Relaxed structures: Fe6Pt5Ni

One point defect at a time was put into Fe6Pt5Ni: Fe vacancy (next to 4 Fe, 2 Ni and 6 Pt); Pt vacancy (site 3 of 3). The perfect cell has 36 atoms. Its lattice was held, and the atoms relaxed.

A neutral Fe vacancy (next to 4 Fe, 2 Ni and 6 Pt) in Fe6Pt5Ni (Immm), 36-atom cell, spin-polarized, relaxed in PBEsol:
{"group": "Imm2", "cell": {"a": 11.232, "b": 11.241, "c": 7.418}, "sites": [["Fe", "2a", 0, 0, 0.0861], ["Fe", "4c", 0.1661, 0.5, 0.0791], ["Fe", "4c", 0.168, 0.5, 0.586], ["Fe", "4d", 0, 0.3308, 0.0821], ["Fe", "4d", 0, 0.3349, 0.5859], ["Fe", "8e", 0.1661, 0.1633, 0.0863], ["Fe", "8e", 0.1668, 0.1625, 0.5807], ["Ni", "2b", 0, 0.5, 0.833], ["Ni", "4c", 0.1691, 0, 0.3305], ["Pt", "2b", 0, 0.5, 0.3324], ["Pt", "4c", 0.1672, 0, 0.8317], ["Pt", "4d", 0, 0.1541, 0.3401], ["Pt", "4d", 0, 0.1662, 0.8305], ["Pt", "8e", 0.166, 0.3298, 0.3339], ["Pt", "8e", 0.166, 0.3395, 0.8334]]}

A neutral Pt vacancy (site 3 of 3) in Fe6Pt5Ni (Immm), 36-atom cell, spin-polarized, relaxed in PBEsol:
{"group": "Imm2", "cell": {"a": 7.418, "b": 11.232, "c": 11.241}, "sites": [["Fe", "4c", 0.244, 0.5, 0.8348], ["Fe", "4c", 0.2473, 0, 0.0001], ["Fe", "4c", 0.2473, 0.5, 0.1637], ["Fe", "8e", 0.246, 0.3333, 0.9998], ["Fe", "8e", 0.2474, 0.1668, 0.8361], ["Fe", "8e", 0.25, 0.3343, 0.6643], ["Ni", "2b", 0, 0.5, 0.9987], ["Ni", "4d", 0, 0.1674, 0.9992], ["Pt", "2a", 0, 0, 0.1606], ["Pt", "2a", 0, 0, 0.4998], ["Pt", "2a", 0, 0, 0.8399], ["Pt", "2b", 0, 0.5, 0.3324], ["Pt", "4d", 0, 0.1679, 0.3324], ["Pt", "4d", 0, 0.1681, 0.6687], ["Pt", "4d", 0, 0.3332, 0.1596], ["Pt", "4d", 0, 0.3377, 0.8358], ["Pt", "4d", 0, 0.3389, 0.5051]]}
